Relaxed structures: Mg2Pt4B

Biaxial strain was applied to Mg2Pt4B in the (001) plane. Positive strain is tensile. Indices refer to the conventional cell of the ordered crystal (Cmmm). The atoms and the rest of the lattice relaxed, so that the only stress is the imposed one.

Mg2Pt4B (Cmmm), unstable to distortion according to a learned potential, relaxed in PBEsol:
{"group": "Cmmm", "cell": {"a": 4.156, "b": 11.844, "c": 4.198}, "sites": [["B", "2d", 0, 0, 0.5], ["Mg", "4i", 0, 0.3411, 0], ["Pt", "2a", 0, 0, 0], ["Pt", "2c", 0, 0.5, 0.5], ["Pt", "4j", 0, 0.1757, 0.5]]}

Mg2Pt4B (Cmmm), -1% biaxial strain in the (001) plane, relaxed in r2SCAN:
{"group": "Cmmm", "cell": {"a": 4.129, "b": 11.777, "c": 4.239}, "sites": [["B", "2d", 0, 0, 0.5], ["Mg", "4i", 0, 0.3415, 0], ["Pt", "2a", 0, 0, 0], ["Pt", "2c", 0, 0.5, 0.5], ["Pt", "4j", 0, 0.1761, 0.5]]}

Mg2Pt4B (Cmmm), -1% biaxial strain in the (001) plane, relaxed in PBEsol:
{"group": "Cmmm", "cell": {"a": 4.115, "b": 11.726, "c": 4.227}, "sites": [["B", "2d", 0, 0, 0.5], ["Mg", "4i", 0, 0.3412, 0], ["Pt", "2a", 0, 0, 0], ["Pt", "2c", 0, 0.5, 0.5], ["Pt", "4j", 0, 0.1761, 0.5]]}

Mg2Pt4B (Cmmm), -2% biaxial strain in the (001) plane, relaxed in r2SCAN:
{"group": "Cmmm", "cell": {"a": 4.088, "b": 11.658, "c": 4.27}, "sites": [["B", "2d", 0, 0, 0.5], ["Mg", "4i", 0, 0.3417, 0], ["Pt", "2a", 0, 0, 0], ["Pt", "2c", 0, 0.5, 0.5], ["Pt", "4j", 0, 0.1763, 0.5]]}

Mg2Pt4B (Cmmm), -2% biaxial strain in the (001) plane, relaxed in PBEsol:
{"group": "Cmmm", "cell": {"a": 4.073, "b": 11.607, "c": 4.258}, "sites": [["B", "2d", 0, 0, 0.5], ["Mg", "4i", 0, 0.3413, 0], ["Pt", "2a", 0, 0, 0], ["Pt", "2c", 0, 0.5, 0.5], ["Pt", "4j", 0, 0.1764, 0.5]]}

Mg2Pt4B (Cmmm), -3% biaxial strain in the (001) plane, relaxed in r2SCAN:
{"group": "Cmmm", "cell": {"a": 4.046, "b": 11.539, "c": 4.303}, "sites": [["B", "2d", 0, 0, 0.5], ["Mg", "4i", 0, 0.3418, 0], ["Pt", "2a", 0, 0, 0], ["Pt", "2c", 0, 0.5, 0.5], ["Pt", "4j", 0, 0.1766, 0.5]]}

Mg2Pt4B (Cmmm), -3% biaxial strain in the (001) plane, relaxed in PBEsol:
{"group": "Cmmm", "cell": {"a": 4.031, "b": 11.489, "c": 4.29}, "sites": [["B", "2d", 0, 0, 0.5], ["Mg", "4i", 0, 0.3413, 0], ["Pt", "2a", 0, 0, 0], ["Pt", "2c", 0, 0.5, 0.5], ["Pt", "4j", 0, 0.1766, 0.5]]}

Mg2Pt4B (Cmmm), -3% biaxial strain in the (001) plane, other dimensions held, relaxed in r2SCAN:
{"group": "Cmmm", "cell": {"a": 4.046, "b": 11.539, "c": 4.21}, "sites": [["B", "2d", 0, 0, 0.5], ["Mg", "4i", 0, 0.3408, 0], ["Pt", "2a", 0, 0, 0], ["Pt", "2c", 0, 0.5, 0.5], ["Pt", "4j", 0, 0.1768, 0.5]]}

Mg2Pt4B (Cmmm), -3% biaxial strain in the (001) plane, other dimensions held, relaxed in PBEsol:
{"group": "Cmmm", "cell": {"a": 4.031, "b": 11.489, "c": 4.198}, "sites": [["B", "2d", 0, 0, 0.5], ["Mg", "4i", 0, 0.3404, 0], ["Pt", "2a", 0, 0, 0], ["Pt", "2c", 0, 0.5, 0.5], ["Pt", "4j", 0, 0.1768, 0.5]]}
